Relaxed structures: MgSc2InN

In MgSc2InN, every Mg atom was replaced by Cu, Zn or Cd. Each began in the structure of MgSc2InN, and the atoms and the lattice relaxed within its symmetry.

MgSc2InN (P4/mmm), relaxed in N12 (VASP):
{"group": "P4/mmm", "cell": {"a": 4.407, "c": 4.311}, "sites": [["In", "1c", 0.5, 0.5, 0], ["Mg", "1a", 0, 0, 0], ["N", "1b", 0, 0, 0.5], ["Sc", "2e", 0, 0.5, 0.5]]}

MgSc2InN (P4/mmm), relaxed in rev-vdW-DF2 (VASP):
{"group": "P4/mmm", "cell": {"a": 4.442, "c": 4.338}, "sites": [["In", "1c", 0.5, 0.5, 0], ["Mg", "1a", 0, 0, 0], ["N", "1b", 0, 0, 0.5], ["Sc", "2e", 0, 0.5, 0.5]]}

MgSc2InN (P4/mmm), relaxed in LDA (CP2K):
{"group": "P4/mmm", "cell": {"a": 4.362, "c": 4.322}, "sites": [["In", "1c", 0.5, 0.5, 0], ["Mg", "1a", 0, 0, 0], ["N", "1b", 0, 0, 0.5], ["Sc", "2e", 0, 0.5, 0.5]]}

CuSc2InN (P4/mmm), relaxed in N12 (VASP):
{"group": "P4/mmm", "cell": {"a": 4.338, "c": 4.175}, "sites": [["Cu", "1a", 0, 0, 0], ["In", "1c", 0.5, 0.5, 0], ["N", "1b", 0, 0, 0.5], ["Sc", "2e", 0, 0.5, 0.5]]}

CuSc2InN (P4/mmm), relaxed in rev-vdW-DF2 (VASP):
{"group": "P4/mmm", "cell": {"a": 4.392, "c": 4.149}, "sites": [["Cu", "1a", 0, 0, 0], ["In", "1c", 0.5, 0.5, 0], ["N", "1b", 0, 0, 0.5], ["Sc", "2e", 0, 0.5, 0.5]]}

CuSc2InN (P4/mmm), relaxed in r2SCAN (our DFT code):
{"group": "P4/mmm", "cell": {"a": 4.404, "c": 4.139}, "sites": [["Cu", "1a", 0, 0, 0], ["In", "1c", 0.5, 0.5, 0], ["N", "1b", 0, 0, 0.5], ["Sc", "2e", 0, 0.5, 0.5]]}

CuSc2InN (P4/mmm), relaxed in HSE06 (our DFT code):
{"group": "P4/mmm", "cell": {"a": 4.375, "c": 4.238}, "sites": [["Cu", "1a", 0, 0, 0], ["In", "1c", 0.5, 0.5, 0], ["N", "1b", 0, 0, 0.5], ["Sc", "2e", 0, 0.5, 0.5]]}

CuSc2InN (P4/mmm), relaxed in LDA (CP2K):
{"group": "P4/mmm", "cell": {"a": 4.326, "c": 4.056}, "sites": [["Cu", "1a", 0, 0, 0], ["In", "1c", 0.5, 0.5, 0], ["N", "1b", 0, 0, 0.5], ["Sc", "2e", 0, 0.5, 0.5]]}

ZnSc2InN (P4/mmm), relaxed in N12 (VASP):
{"group": "P4/mmm", "cell": {"a": 4.342, "c": 4.329}, "sites": [["In", "1c", 0.5, 0.5, 0], ["N", "1b", 0, 0, 0.5], ["Sc", "2e", 0, 0.5, 0.5], ["Zn", "1a", 0, 0, 0]]}

ZnSc2InN (P4/mmm), relaxed in rev-vdW-DF2 (VASP):
{"group": "P4/mmm", "cell": {"a": 4.388, "c": 4.331}, "sites": [["In", "1c", 0.5, 0.5, 0], ["N", "1b", 0, 0, 0.5], ["Sc", "2e", 0, 0.5, 0.5], ["Zn", "1a", 0, 0, 0]]}

ZnSc2InN (P4/mmm), relaxed in r2SCAN (our DFT code):
{"group": "P4/mmm", "cell": {"a": 4.399, "c": 4.312}, "sites": [["In", "1c", 0.5, 0.5, 0], ["N", "1b", 0, 0, 0.5], ["Sc", "2e", 0, 0.5, 0.5], ["Zn", "1a", 0, 0, 0]]}

ZnSc2InN (P4/mmm), relaxed in HSE06 (our DFT code):
{"group": "P4/mmm", "cell": {"a": 4.38, "c": 4.383}, "sites": [["In", "1c", 0.5, 0.5, 0], ["N", "1b", 0, 0, 0.5], ["Sc", "2e", 0, 0.5, 0.5], ["Zn", "1a", 0, 0, 0]]}

ZnSc2InN (P4/mmm), relaxed in LDA (CP2K):
{"group": "P4/mmm", "cell": {"a": 4.325, "c": 4.212}, "sites": [["In", "1c", 0.5, 0.5, 0], ["N", "1b", 0, 0, 0.5], ["Sc", "2e", 0, 0.5, 0.5], ["Zn", "1a", 0, 0, 0]]}

CdSc2InN (P4/mmm), relaxed in N12 (VASP):
{"group": "P4/mmm", "cell": {"a": 4.331, "c": 4.742}, "sites": [["Cd", "1a", 0, 0, 0], ["In", "1c", 0.5, 0.5, 0], ["N", "1b", 0, 0, 0.5], ["Sc", "2e", 0, 0.5, 0.5]]}

CdSc2InN (P4/mmm), relaxed in rev-vdW-DF2 (VASP):
{"group": "P4/mmm", "cell": {"a": 4.369, "c": 4.762}, "sites": [["Cd", "1a", 0, 0, 0], ["In", "1c", 0.5, 0.5, 0], ["N", "1b", 0, 0, 0.5], ["Sc", "2e", 0, 0.5, 0.5]]}

CdSc2InN (P4/mmm), relaxed in r2SCAN (our DFT code):
{"group": "P4/mmm", "cell": {"a": 4.379, "c": 4.75}, "sites": [["Cd", "1a", 0, 0, 0], ["In", "1c", 0.5, 0.5, 0], ["N", "1b", 0, 0, 0.5], ["Sc", "2e", 0, 0.5, 0.5]]}

CdSc2InN (P4/mmm), relaxed in HSE06 (our DFT code):
{"group": "P4/mmm", "cell": {"a": 4.368, "c": 4.784}, "sites": [["Cd", "1a", 0, 0, 0], ["In", "1c", 0.5, 0.5, 0], ["N", "1b", 0, 0, 0.5], ["Sc", "2e", 0, 0.5, 0.5]]}

CdSc2InN (P4/mmm), relaxed in LDA (CP2K):
{"group": "P4/mmm", "cell": {"a": 4.3, "c": 4.659}, "sites": [["Cd", "1a", 0, 0, 0], ["In", "1c", 0.5, 0.5, 0], ["N", "1b", 0, 0, 0.5], ["Sc", "2e", 0, 0.5, 0.5]]}

ZnSc2InN (P4/mmm), held on the lattice of MgSc2InN, relaxed in PBEsol (our DFT code):
{"group": "P4/mmm", "cell": {"a": 4.412, "c": 4.336}, "sites": [["In", "1c", 0.5, 0.5, 0], ["N", "1b", 0, 0, 0.5], ["Sc", "2e", 0, 0.5, 0.5], ["Zn", "1a", 0, 0, 0]]}

ZnSc2InN (P4/mmm), held on the lattice of MgSc2InN, relaxed in N12 (VASP):
{"group": "P4/mmm", "cell": {"a": 4.407, "c": 4.311}, "sites": [["In", "1c", 0.5, 0.5, 0], ["N", "1b", 0, 0, 0.5], ["Sc", "2e", 0, 0.5, 0.5], ["Zn", "1a", 0, 0, 0]]}

ZnSc2InN (P4/mmm), held on the lattice of MgSc2InN, relaxed in rev-vdW-DF2 (VASP):
{"group": "P4/mmm", "cell": {"a": 4.442, "c": 4.338}, "sites": [["In", "1c", 0.5, 0.5, 0], ["N", "1b", 0, 0, 0.5], ["Sc", "2e", 0, 0.5, 0.5], ["Zn", "1a", 0, 0, 0]]}

ZnSc2InN (P4/mmm), held on the lattice of MgSc2InN, relaxed in r2SCAN (our DFT code):
{"group": "P4/mmm", "cell": {"a": 4.451, "c": 4.347}, "sites": [["In", "1c", 0.5, 0.5, 0], ["N", "1b", 0, 0, 0.5], ["Sc", "2e", 0, 0.5, 0.5], ["Zn", "1a", 0, 0, 0]]}

ZnSc2InN (P4/mmm), held on the lattice of MgSc2InN, relaxed in HSE06 (our DFT code):
{"group": "P4/mmm", "cell": {"a": 4.442, "c": 4.357}, "sites": [["In", "1c", 0.5, 0.5, 0], ["N", "1b", 0, 0, 0.5], ["Sc", "2e", 0, 0.5, 0.5], ["Zn", "1a", 0, 0, 0]]}

ZnSc2InN (P4/mmm), held on the lattice of MgSc2InN, relaxed in LDA (CP2K):
{"group": "P4/mmm", "cell": {"a": 4.362, "c": 4.322}, "sites": [["In", "1c", 0.5, 0.5, 0], ["N", "1b", 0, 0, 0.5], ["Sc", "2e", 0, 0.5, 0.5], ["Zn", "1a", 0, 0, 0]]}
